Relaxed structures: TiSn3S4Se4

A uniaxial stress strained TiSn3S4Se4 along [0001]. Positive strain is tensile. Indices refer to the conventional cell of the ordered crystal (P3m1). The atoms and the rest of the lattice relaxed, so that the only stress is the imposed one.

TiSn3S4Se4 (P3m1), relaxed in PBE+D3(BJ) (GPAW):
{"group": "P3m1", "cell": {"a": 3.68, "c": 23.606}, "sites": [["S", "1a", 0, 0, 0.8804], ["S", "1b", "1/3", "2/3", 0.0018], ["S", "1b", "1/3", "2/3", 0.5003], ["S", "1b", "1/3", "2/3", 0.7557], ["Se", "1a", 0, 0, 0.378], ["Se", "1b", "1/3", "2/3", 0.239], ["Se", "1c", "2/3", "1/3", 0.1185], ["Se", "1c", "2/3", "1/3", 0.6324], ["Sn", "1a", 0, 0, 0.5632], ["Sn", "1c", "2/3", "1/3", 0.3087], ["Sn", "1c", "2/3", "1/3", 0.8183], ["Ti", "1a", 0, 0, 0.0538]]}

TiSn3S4Se4 (P3m1), -2% uniaxial strain along [0001], relaxed in PBE+D3(BJ) (GPAW):
{"group": "P3m1", "cell": {"a": 3.688, "c": 23.136}, "sites": [["S", "1a", 0, 0, 0.8815], ["S", "1b", "1/3", "2/3", 0.0008], ["S", "1b", "1/3", "2/3", 0.4994], ["S", "1b", "1/3", "2/3", 0.7547], ["Se", "1a", 0, 0, 0.3792], ["Se", "1b", "1/3", "2/3", 0.2379], ["Se", "1c", "2/3", "1/3", 0.119], ["Se", "1c", "2/3", "1/3", 0.6336], ["Sn", "1a", 0, 0, 0.5634], ["Sn", "1c", "2/3", "1/3", 0.3087], ["Sn", "1c", "2/3", "1/3", 0.8184], ["Ti", "1a", 0, 0, 0.0534]]}

TiSn3S4Se4 (P3m1), -1% uniaxial strain along [0001], relaxed in PBE+D3(BJ) (GPAW):
{"group": "P3m1", "cell": {"a": 3.684, "c": 23.372}, "sites": [["S", "1a", 0, 0, 0.8809], ["S", "1b", "1/3", "2/3", 0.0013], ["S", "1b", "1/3", "2/3", 0.4999], ["S", "1b", "1/3", "2/3", 0.7551], ["Se", "1a", 0, 0, 0.3787], ["Se", "1b", "1/3", "2/3", 0.2385], ["Se", "1c", "2/3", "1/3", 0.1187], ["Se", "1c", "2/3", "1/3", 0.633], ["Sn", "1a", 0, 0, 0.5633], ["Sn", "1c", "2/3", "1/3", 0.3088], ["Sn", "1c", "2/3", "1/3", 0.8183], ["Ti", "1a", 0, 0, 0.0536]]}

TiSn3S4Se4 (P3m1), +1% uniaxial strain along [0001], relaxed in PBE+D3(BJ) (GPAW):
{"group": "P3m1", "cell": {"a": 3.677, "c": 23.844}, "sites": [["S", "1a", 0, 0, 0.8799], ["S", "1b", "1/3", "2/3", 0.0023], ["S", "1b", "1/3", "2/3", 0.5008], ["S", "1b", "1/3", "2/3", 0.7562], ["Se", "1a", 0, 0, 0.3774], ["Se", "1b", "1/3", "2/3", 0.2396], ["Se", "1c", "2/3", "1/3", 0.1182], ["Se", "1c", "2/3", "1/3", 0.6317], ["Sn", "1a", 0, 0, 0.5631], ["Sn", "1c", "2/3", "1/3", 0.3086], ["Sn", "1c", "2/3", "1/3", 0.8182], ["Ti", "1a", 0, 0, 0.054]]}

TiSn3S4Se4 (P3m1), +2% uniaxial strain along [0001], relaxed in PBE+D3(BJ) (GPAW):
{"group": "P3m1", "cell": {"a": 3.674, "c": 24.08}, "sites": [["S", "1a", 0, 0, 0.8795], ["S", "1b", "1/3", "2/3", 0.0028], ["S", "1b", "1/3", "2/3", 0.5012], ["S", "1b", "1/3", "2/3", 0.7567], ["Se", "1a", 0, 0, 0.3768], ["Se", "1b", "1/3", "2/3", 0.2401], ["Se", "1c", "2/3", "1/3", 0.1178], ["Se", "1c", "2/3", "1/3", 0.6311], ["Sn", "1a", 0, 0, 0.563], ["Sn", "1c", "2/3", "1/3", 0.3086], ["Sn", "1c", "2/3", "1/3", 0.8183], ["Ti", "1a", 0, 0, 0.0541]]}

TiSn3S4Se4 (P3m1), +2% uniaxial strain along [0001], other dimensions held, relaxed in PBE+D3(BJ) (GPAW):
{"group": "P3m1", "cell": {"a": 3.68, "c": 24.08}, "sites": [["S", "1a", 0, 0, 0.8796], ["S", "1b", "1/3", "2/3", 0.003], ["S", "1b", "1/3", "2/3", 0.5012], ["S", "1b", "1/3", "2/3", 0.757], ["Se", "1a", 0, 0, 0.3765], ["Se", "1b", "1/3", "2/3", 0.24], ["Se", "1c", "2/3", "1/3", 0.1178], ["Se", "1c", "2/3", "1/3", 0.6309], ["Sn", "1a", 0, 0, 0.5629], ["Sn", "1c", "2/3", "1/3", 0.3083], ["Sn", "1c", "2/3", "1/3", 0.8185], ["Ti", "1a", 0, 0, 0.0542]]}
